Relaxed structures: HfZrN2

Biaxial strain was applied to HfZrN2 in the (0001) plane. Positive strain is tensile. The atoms and the rest of the lattice relaxed, so that the only stress is the imposed one.

HfZrN2 (P-6m2), -1% biaxial strain in the (0001) plane, relaxed in PBEsol (VASP):
{"group": "P-6m2", "cell": {"a": 3.11, "c": 5.44}, "sites": [["Hf", "1d", "1/3", "2/3", 0.5], ["N", "2i", "2/3", "1/3", 0.2542], ["Zr", "1a", 0, 0, 0]]}

HfZrN2 (P-6m2), -2% biaxial strain in the (0001) plane, relaxed in PBEsol (VASP):
{"group": "P-6m2", "cell": {"a": 3.079, "c": 5.47}, "sites": [["Hf", "1d", "1/3", "2/3", 0.5], ["N", "2i", "2/3", "1/3", 0.2543], ["Zr", "1a", 0, 0, 0]]}

HfZrN2 (P-6m2), -3% biaxial strain in the (0001) plane, relaxed in PBEsol (VASP):
{"group": "P-6m2", "cell": {"a": 3.048, "c": 5.503}, "sites": [["Hf", "1d", "1/3", "2/3", 0.5], ["N", "2i", "2/3", "1/3", 0.2543], ["Zr", "1a", 0, 0, 0]]}

HfZrN2 (P-6m2), -3% biaxial strain in the (0001) plane, other dimensions held, relaxed in PBEsol (VASP):
{"group": "P-6m2", "cell": {"a": 3.048, "c": 5.412}, "sites": [["Hf", "1d", "1/3", "2/3", 0.5], ["N", "2i", "2/3", "1/3", 0.2541], ["Zr", "1a", 0, 0, 0]]}
